Relaxed structures: Bi

In pure Bi, every Bi atom was replaced by In, Sn or Sb. Each began in the structure of Bi, and the atoms and the lattice relaxed within its symmetry.

Sn (Pm-3m), unstable to distortion according to a learned potential, relaxed in LDA (GPAW):
{"group": "Pm-3m", "cell": {"a": 2.997}, "sites": [["Sn", "1b", 0.5, 0.5, 0.5]]}

Sb (R-3m), relaxed in LDA (GPAW):
{"group": "R-3m", "cell": {"a": 4.283, "c": 10.943}, "sites": [["Sb", "6c", 0, 0, 0.2358]]}
